Relaxed structures: CuZn2AlTe4

In CuZn2AlTe4, a fraction x of the Zn atoms was replaced by Mg. Every composition used one cell of 8 atoms with 2 of these sites, and the atoms and the lattice relaxed.

CuZn2AlTe4 (I-42m), relaxed in PBEsol+U (VASP):
{"group": "I-42m", "cell": {"a": 6.022, "c": 11.994}, "sites": [["Al", "2b", 0, 0, 0.5], ["Cu", "2a", 0, 0, 0], ["Te", "8i", 0.2449, 0.2449, 0.8761], ["Zn", "4d", 0, 0.5, 0.25]]}

CuZn2AlTe4 (I-42m), relaxed in r2SCAN+D4 (our DFT code):
{"group": "I-42m", "cell": {"a": 6.052, "c": 12.067}, "sites": [["Al", "2b", 0, 0, 0.5], ["Cu", "2a", 0, 0, 0], ["Te", "8i", 0.246, 0.246, 0.8775], ["Zn", "4d", 0, 0.5, 0.25]]}

CuMgZnAlTe4 (I-4), relaxed in PBEsol (our DFT code):
{"group": "I-4", "cell": {"a": 6.124, "c": 12.217}, "sites": [["Al", "2b", 0, 0, 0.5], ["Cu", "2a", 0, 0, 0], ["Mg", "2d", 0, 0.5, 0.75], ["Te", "8g", 0.2353, 0.7447, 0.1183], ["Zn", "2c", 0, 0.5, 0.25]]}

CuMgZnAlTe4 (I-4), relaxed in PBEsol+U (VASP):
{"group": "I-4", "cell": {"a": 6.134, "c": 12.164}, "sites": [["Al", "2b", 0, 0, 0.5], ["Cu", "2a", 0, 0, 0], ["Mg", "2d", 0, 0.5, 0.75], ["Te", "8g", 0.2347, 0.7424, 0.1192], ["Zn", "2c", 0, 0.5, 0.25]]}

CuMgZnAlTe4 (I-4), relaxed in r2SCAN+D4 (our DFT code):
{"group": "I-4", "cell": {"a": 6.144, "c": 12.233}, "sites": [["Al", "2b", 0, 0, 0.5], ["Cu", "2a", 0, 0, 0], ["Mg", "2d", 0, 0.5, 0.75], ["Te", "8g", 0.2384, 0.7437, 0.1188], ["Zn", "2c", 0, 0.5, 0.25]]}

CuMg2AlTe4 (I-42m), relaxed in PBEsol+U (VASP):
{"group": "I-42m", "cell": {"a": 6.196, "c": 12.536}, "sites": [["Al", "2b", 0, 0, 0.5], ["Cu", "2a", 0, 0, 0], ["Mg", "4d", 0, 0.5, 0.25], ["Te", "8i", 0.247, 0.247, 0.8857]]}
